Relaxed structures: FePtCo6

Shear strain was applied to FePtCo6 between [001] and [100]. The strain is the decrease of the right angle between them, in hundredths of a radian. Only the atoms relaxed in the strained cells.

FePtCo6 (P4/mmm), +1.8% shear strain between [001] and [100], spin-polarized, relaxed in PBEsol (VASP):
{"group": "P2/m", "cell": {"a": 3.548, "b": 3.548, "c": 7.094, "beta": 91.03}, "sites": [["Co", "1e", 0.5, 0.5, 0], ["Co", "1h", 0.5, 0.5, 0.5], ["Co", "2m", 0.4976, 0, 0.2416], ["Co", "2n", 0.0001, 0.5, 0.7585], ["Fe", "1a", 0, 0, 0], ["Pt", "1c", 0, 0, 0.5]]}

FePtCo6 (P4/mmm), +3.6% shear strain between [001] and [100], spin-polarized, relaxed in PBEsol (VASP):
{"group": "P2/m", "cell": {"a": 3.549, "b": 3.548, "c": 7.095, "beta": 92.06}, "sites": [["Co", "1e", 0.5, 0.5, 0], ["Co", "1h", 0.5, 0.5, 0.5], ["Co", "2m", 0.4953, 0, 0.2416], ["Co", "2n", 0.0001, 0.5, 0.7585], ["Fe", "1a", 0, 0, 0], ["Pt", "1c", 0, 0, 0.5]]}

FePtCo6 (P4/mmm), +5.4% shear strain between [001] and [100], spin-polarized, relaxed in PBEsol (VASP):
{"group": "P2/m", "cell": {"a": 3.55, "b": 3.548, "c": 7.097, "beta": 93.09}, "sites": [["Co", "1e", 0.5, 0.5, 0], ["Co", "1h", 0.5, 0.5, 0.5], ["Co", "2m", 0.4929, 0, 0.2418], ["Co", "2n", 0.0002, 0.5, 0.7585], ["Fe", "1a", 0, 0, 0], ["Pt", "1c", 0, 0, 0.5]]}
